Relaxed structures: CsKLi2Sn2S4

In CsKLi2Sn2S4, every K atom was replaced by Na, Rb, Ag or Tl. Each began in the structure of CsKLi2Sn2S4, and the atoms and the lattice relaxed within its symmetry.

CsKLi2Sn2S4 (Cm), relaxed in PBEsol:
{"group": "Cm", "cell": {"a": 15.291, "b": 3.977, "c": 9.328, "beta": 108.74}, "sites": [["Cs", "2a", 0.1187, 0, 0.2335], ["K", "2a", 0.3458, 0.5, 0.7411], ["Li", "2a", 0.2122, 0, 0.9077], ["Li", "2a", 0.309, 0.5, 0.0951], ["S", "2a", 0.1476, 0.5, 0.9646], ["S", "2a", 0.1608, 0, 0.6297], ["S", "2a", 0.3307, 0.5, 0.369], ["S", "2a", 0.3787, 0, 0.0405], ["Sn", "2a", 0.0651, 0.5, 0.6861], ["Sn", "2a", 0.4314, 0, 0.3327]]}

CsKLi2Sn2S4 (Cm), relaxed in PBE0:
{"group": "Cm", "cell": {"a": 16.309, "b": 4.013, "c": 9.28, "beta": 105.79}, "sites": [["Cs", "2a", 0.3597, 0.5, 0.7387], ["K", "2a", 0.1589, 0, 0.264], ["Li", "2a", 0.2008, 0, 0.912], ["Li", "2a", 0.2929, 0.5, 0.088], ["S", "2a", 0.1397, 0.5, 0.9757], ["S", "2a", 0.1609, 0, 0.6361], ["S", "2a", 0.3352, 0.5, 0.3586], ["S", "2a", 0.3533, 0, 0.0289], ["Sn", "2a", 0.0724, 0.5, 0.6956], ["Sn", "2a", 0.4262, 0, 0.3025]]}

CsKLi2Sn2S4 (Cm), relaxed in HSE06:
{"group": "Cm", "cell": {"a": 16.33, "b": 4.017, "c": 9.284, "beta": 105.95}, "sites": [["Cs", "2a", 0.3603, 0.5, 0.7396], ["K", "2a", 0.1591, 0, 0.2637], ["Li", "2a", 0.2006, 0, 0.9117], ["Li", "2a", 0.2928, 0.5, 0.0882], ["S", "2a", 0.1396, 0.5, 0.9751], ["S", "2a", 0.1609, 0, 0.6356], ["S", "2a", 0.3351, 0.5, 0.3591], ["S", "2a", 0.3531, 0, 0.0293], ["Sn", "2a", 0.0724, 0.5, 0.6945], ["Sn", "2a", 0.4261, 0, 0.3033]]}

CsNaLi2Sn2S4 (Cm), relaxed in r2SCAN:
{"group": "Cm", "cell": {"a": 19.648, "b": 3.949, "c": 7.497, "beta": 108.6}, "sites": [["Cs", "2a", 0.4688, 0.5, 0.9599], ["Li", "2a", 0.1906, 0, 0.8483], ["Li", "2a", 0.2786, 0.5, 0.0572], ["Na", "2a", 0.2007, 0, 0.2907], ["S", "2a", 0.1096, 0, 0.5187], ["S", "2a", 0.1501, 0.5, 0.9881], ["S", "2a", 0.3218, 0, 0.9629], ["S", "2a", 0.3288, 0.5, 0.4116], ["Sn", "2a", 0.0569, 0.5, 0.6537], ["Sn", "2a", 0.3942, 0, 0.309]]}

CsRbLi2Sn2S4 (Cm), relaxed in r2SCAN:
{"group": "Cm", "cell": {"a": 15.607, "b": 4.016, "c": 9.607, "beta": 109.11}, "sites": [["Cs", "2a", 0.1209, 0, 0.2359], ["Li", "2a", 0.2097, 0, 0.908], ["Li", "2a", 0.3043, 0.5, 0.0942], ["Rb", "2a", 0.3564, 0.5, 0.7459], ["S", "2a", 0.1442, 0.5, 0.9589], ["S", "2a", 0.1624, 0, 0.6356], ["S", "2a", 0.3311, 0.5, 0.3627], ["S", "2a", 0.3736, 0, 0.0457], ["Sn", "2a", 0.068, 0.5, 0.6851], ["Sn", "2a", 0.4293, 0, 0.328]]}

CsRbLi2Sn2S4 (Cm), relaxed in PBE0 (doubtful: it relaxed to a cell whose proportions differ from the given one's by over 8%):
{"group": "Cm", "cell": {"a": 16.263, "b": 4.022, "c": 9.427, "beta": 106.82}, "sites": [["Cs", "2a", 0.3612, 0.5, 0.7418], ["Li", "2a", 0.2015, 0, 0.911], ["Li", "2a", 0.2939, 0.5, 0.0891], ["Rb", "2a", 0.1493, 0, 0.2617], ["S", "2a", 0.1394, 0.5, 0.969], ["S", "2a", 0.1619, 0, 0.6386], ["S", "2a", 0.3376, 0.5, 0.3592], ["S", "2a", 0.3552, 0, 0.0325], ["Sn", "2a", 0.0723, 0.5, 0.692], ["Sn", "2a", 0.4277, 0, 0.3051]]}

CsRbLi2Sn2S4 (Cm), relaxed in HSE06 (doubtful: it relaxed to a cell whose proportions differ from the given one's by over 8%):
{"group": "Cm", "cell": {"a": 16.268, "b": 4.026, "c": 9.435, "beta": 106.98}, "sites": [["Cs", "2a", 0.1382, 0, 0.2572], ["Li", "2a", 0.2061, 0, 0.9108], ["Li", "2a", 0.2988, 0.5, 0.0893], ["Rb", "2a", 0.3508, 0.5, 0.7388], ["S", "2a", 0.1449, 0.5, 0.9671], ["S", "2a", 0.1624, 0, 0.6405], ["S", "2a", 0.338, 0.5, 0.3617], ["S", "2a", 0.3608, 0, 0.0316], ["Sn", "2a", 0.0723, 0.5, 0.6941], ["Sn", "2a", 0.4277, 0, 0.3091]]}

CsAgLi2Sn2S4 (Cm), relaxed in r2SCAN:
{"group": "Cm", "cell": {"a": 15.226, "b": 3.925, "c": 11.589, "beta": 120.81}, "sites": [["Ag", "2a", 0.1804, 0, 0.1347], ["Cs", "2a", 0.3888, 0.5, 0.8378], ["Li", "2a", 0.1991, 0, 0.9123], ["Li", "2a", 0.3018, 0.5, 0.0947], ["S", "2a", 0.1151, 0.5, 0.9408], ["S", "2a", 0.1549, 0, 0.684], ["S", "2a", 0.3062, 0.5, 0.3079], ["S", "2a", 0.3814, 0, 0.0848], ["Sn", "2a", 0.0403, 0.5, 0.6717], ["Sn", "2a", 0.4321, 0, 0.3312]]}

CsAgLi2Sn2S4 (Cm), relaxed in PBE0:
{"group": "Cm", "cell": {"a": 15.466, "b": 3.92, "c": 11.671, "beta": 120.52}, "sites": [["Ag", "2a", 0.1813, 0, 0.1341], ["Cs", "2a", 0.3909, 0.5, 0.8434], ["Li", "2a", 0.1987, 0, 0.9123], ["Li", "2a", 0.2986, 0.5, 0.0922], ["S", "2a", 0.1152, 0.5, 0.9394], ["S", "2a", 0.1582, 0, 0.688], ["S", "2a", 0.3061, 0.5, 0.3054], ["S", "2a", 0.3765, 0, 0.0823], ["Sn", "2a", 0.0458, 0.5, 0.6759], ["Sn", "2a", 0.4288, 0, 0.3269]]}

CsAgLi2Sn2S4 (Cm), relaxed in HSE06:
{"group": "Cm", "cell": {"a": 15.492, "b": 3.923, "c": 11.652, "beta": 120.51}, "sites": [["Ag", "2a", 0.1814, 0, 0.1342], ["Cs", "2a", 0.3912, 0.5, 0.8434], ["Li", "2a", 0.1986, 0, 0.9121], ["Li", "2a", 0.2985, 0.5, 0.0924], ["S", "2a", 0.1153, 0.5, 0.9396], ["S", "2a", 0.1584, 0, 0.6875], ["S", "2a", 0.306, 0.5, 0.3059], ["S", "2a", 0.3762, 0, 0.0823], ["Sn", "2a", 0.0461, 0.5, 0.6751], ["Sn", "2a", 0.4284, 0, 0.3275]]}

CsTlLi2Sn2S4 (Cm), relaxed in PBE0 (doubtful: it relaxed to a cell whose proportions differ from the given one's by over 8%):
{"group": "Cm", "cell": {"a": 16.243, "b": 3.958, "c": 9.509, "beta": 108.71}, "sites": [["Cs", "2a", 0.1444, 0, 0.2615], ["Li", "2a", 0.2021, 0, 0.9052], ["Li", "2a", 0.2954, 0.5, 0.0846], ["S", "2a", 0.1406, 0.5, 0.9635], ["S", "2a", 0.162, 0, 0.6394], ["S", "2a", 0.3421, 0.5, 0.3533], ["S", "2a", 0.3608, 0, 0.0229], ["Sn", "2a", 0.0684, 0.5, 0.6866], ["Sn", "2a", 0.4331, 0, 0.3094], ["Tl", "2a", 0.351, 0.5, 0.7735]]}

CsTlLi2Sn2S4 (Cm), relaxed in HSE06 (doubtful: it relaxed to a cell whose proportions differ from the given one's by over 8%):
{"group": "Cm", "cell": {"a": 16.245, "b": 3.962, "c": 9.522, "beta": 108.91}, "sites": [["Cs", "2a", 0.1433, 0, 0.2599], ["Li", "2a", 0.2024, 0, 0.905], ["Li", "2a", 0.2959, 0.5, 0.0849], ["S", "2a", 0.1409, 0.5, 0.9629], ["S", "2a", 0.162, 0, 0.6389], ["S", "2a", 0.3417, 0.5, 0.3536], ["S", "2a", 0.3614, 0, 0.0238], ["Sn", "2a", 0.0685, 0.5, 0.6857], ["Sn", "2a", 0.433, 0, 0.3112], ["Tl", "2a", 0.3509, 0.5, 0.7742]]}

CsAgLi2Sn2S4 (Cm), held on the lattice of CsKLi2Sn2S4, relaxed in PBEsol:
{"group": "Cm", "cell": {"a": 15.293, "b": 3.977, "c": 9.332, "beta": 108.75}, "sites": [["Ag", "2a", 0.2634, 0.5, 0.7831], ["Cs", "2a", 0.2058, 0, 0.3259], ["Li", "2a", 0.1874, 0, 0.9244], ["Li", "2a", 0.3031, 0.5, 0.0766], ["S", "2a", 0.1332, 0.5, 0.9962], ["S", "2a", 0.147, 0, 0.6494], ["S", "2a", 0.3513, 0, 0.9649], ["S", "2a", 0.3938, 0.5, 0.3326], ["Sn", "2a", 0.0448, 0.5, 0.7134], ["Sn", "2a", 0.4702, 0, 0.2336]]}

CsAgLi2Sn2S4 (Cm), held on the lattice of CsKLi2Sn2S4, relaxed in r2SCAN:
{"group": "Cm", "cell": {"a": 15.658, "b": 4.01, "c": 9.399, "beta": 107.9}, "sites": [["Ag", "2a", 0.2715, 0.5, 0.7805], ["Cs", "2a", 0.1993, 0, 0.3228], ["Li", "2a", 0.1905, 0, 0.9236], ["Li", "2a", 0.3025, 0.5, 0.0739], ["S", "2a", 0.1375, 0.5, 0.9945], ["S", "2a", 0.1468, 0, 0.653], ["S", "2a", 0.3518, 0, 0.9686], ["S", "2a", 0.3872, 0.5, 0.3285], ["Sn", "2a", 0.0489, 0.5, 0.7192], ["Sn", "2a", 0.4639, 0, 0.2354]]}

CsAgLi2Sn2S4 (Cm), held on the lattice of CsKLi2Sn2S4, relaxed in PBE0:
{"group": "Cm", "cell": {"a": 16.303, "b": 4.012, "c": 9.277, "beta": 105.73}, "sites": [["Ag", "2a", 0.2128, 0, 0.2125], ["Cs", "2a", 0.321, 0.5, 0.701], ["Li", "2a", 0.2027, 0, 0.9219], ["Li", "2a", 0.3033, 0.5, 0.0794], ["S", "2a", 0.1319, 0, 0.6648], ["S", "2a", 0.1497, 0.5, 0.0193], ["S", "2a", 0.3345, 0.5, 0.3463], ["S", "2a", 0.3591, 0, 0.0148], ["Sn", "2a", 0.0537, 0.5, 0.7488], ["Sn", "2a", 0.4313, 0, 0.2912]]}

CsAgLi2Sn2S4 (Cm), held on the lattice of CsKLi2Sn2S4, relaxed in HSE06:
{"group": "Cm", "cell": {"a": 16.321, "b": 4.016, "c": 9.281, "beta": 105.9}, "sites": [["Ag", "2a", 0.2125, 0, 0.2121], ["Cs", "2a", 0.3215, 0.5, 0.7018], ["Li", "2a", 0.2027, 0, 0.9217], ["Li", "2a", 0.3033, 0.5, 0.0797], ["S", "2a", 0.1323, 0, 0.6641], ["S", "2a", 0.1497, 0.5, 0.0186], ["S", "2a", 0.334, 0.5, 0.3465], ["S", "2a", 0.359, 0, 0.0157], ["Sn", "2a", 0.054, 0.5, 0.7473], ["Sn", "2a", 0.4309, 0, 0.2925]]}
